AgZr4InC2 (P-6m2)

AgZr4InC2 was derived from MgZr4InC2 (P-6m2) by replacing Mg by Ag.

We optimised the atoms and lattice with plane-wave r2SCAN in our DFT code, keeping the symmetry. For comparison we relaxed it with the hybrid HSE06 (our DFT code) and PBEsol (our DFT code).

Computing times, on virtual CPUs of a shared AMD EPYC server
Method | k-points | One run
r2SCAN (our DFT code) | 13×13×3 | 71 s on 1 CPU
PBEsol (our DFT code) | 13×13×3 | 32 s on 1 CPU
r2SCAN+rVV10 (VASP) | 13×13×3 | not given
OFR2 (VASP) | 13×13×3 | not given
HSEsol (our DFT code) | 11×11×3 | 42 s on 6 CPUs
HSE06 (our DFT code) | 11×11×3 | 38 s on 8 CPUs
One run is the wall time to compute the 8-atom cell from scratch, at fixed geometry with those k-points, plus any analysis of its bands, orbitals and charges, which differs between methods.

The formation energy's elemental references include diamond-cubic C. The resistivity is only the part that phonons cause in a perfect, ordered crystal, by the Boltzmann equation with harmonic phonons and no thermal expansion. In tests, half of 74 compounds measured 1.1 to 2 times r2SCAN's value, or 1.2 to 2.1 times PBEsol's, in part from their defects. A quarter measured more, carbides often several times as much, and a few about a third less than was computed. The mean over directions is the inverse of the mean conductivity, and is near a polycrystal's value. HSE06 tends to make a metal's bands too wide and its moments too large, so a GGA is often nearer to measurement.

Formation energy (eV/atom): r2SCAN gives −0.696, HSE06 gives −0.690, PBEsol gives −0.639
Volume per atom (Å³): r2SCAN gives 17.90, HSE06 gives 17.84, PBEsol gives 17.35
Resistivity from phonons at 300 K (mean over directions), in μΩ cm: r2SCAN gives 61.8, PBEsol gives 51.1
Bulk modulus (GPa): PBEsol gives 125

It has no band gap in r2SCAN, and the states at the Fermi level are mainly Zr d. It has none in HSEsol or HSE06 either.

At 0 K, r2SCAN finds no imaginary vibration in a supercell of 400 atoms.

The crystal is hexagonal (P-6m2). Its primitive cell in extended XYZ format, in Å:
8
Lattice="3.3301 0 0 -1.6651 2.884 0 0 0 14.9082" pbc="T T T"
C 1.665 0.961 3.682
C 1.665 0.961 11.226
Ag 0 0 0
Zr 0 0 4.924
Zr 0 0 9.984
Zr 0 1.923 2.403
Zr 0 1.923 12.505
In 0 1.923 7.454